Ru2PAs (Pmc21)

The starting structure is that of RuP (Pnma), with 1/2 of the P replaced by As in one ordered arrangement.

VASP relaxed the cell in PBE, with PBE PAW potentials (P, As, Ru_pv), a 450 eV cutoff, Gaussian smearing of 0.1 eV. A copy was also relaxed with the machine-learned potential MACE-MPA-0.

Computing times, on virtual CPUs of a shared server
Method | k-points | One run
PBE (VASP) | 11×5×6 | 3.3 min on 1 CPU
MACE-MPA-0 | n/a | under 1 s on 1 CPU
One run is the wall time to compute the 8-atom cell from scratch, at fixed geometry with those k-points, plus any analysis of its bands, orbitals and charges, which differs between methods.

The density of states is a broadened average over interpolated bands, and can be 20% or more from the value at the Fermi level itself. The formation energy's elemental references include orthorhombic P.

The crystal is orthorhombic (Pmc21). Its primitive cell in JSON:
{"lattice_angstrom": [[3.2077, 0.0, 0.0], [0.0, 6.472, 0.0], [0.0, 0.0, 5.6751]], "species": ["P", "P", "As", "As", "Ru", "Ru", "Ru", "Ru"], "fractional": [[0.0, 0.6699, 0.7063], [0.0, 0.3301, 0.2063], [0.5, 0.8196, 0.3063], [0.5, 0.1804, 0.8063], [0.5, 0.4747, 0.5146], [0.0, 0.071, 0.4728], [0.5, 0.5253, 0.0146], [0.0, 0.929, 0.9728]]}

Property | Method and value
Formation energy (eV/atom) | PBE gives −0.394, MACE-MPA-0 gives −0.405
Volume per atom (Å³) | PBE gives 14.73, MACE-MPA-0 gives 14.70
Bulk modulus (GPa) | PBE gives 166, MACE-MPA-0 gives 164
Density of states at E_F (states/eV per atom) | PBE gives 0.54
Shear modulus (GPa) | PBE gives 76, MACE-MPA-0 gives 56
Highest phonon at Γ (cm⁻¹) | PBE gives 438, MACE-MPA-0 gives 419

It has no band gap in PBE, and the states at the Fermi level are mainly Ru d.

At 0 K, PBE finds no imaginary vibration at the zone centre.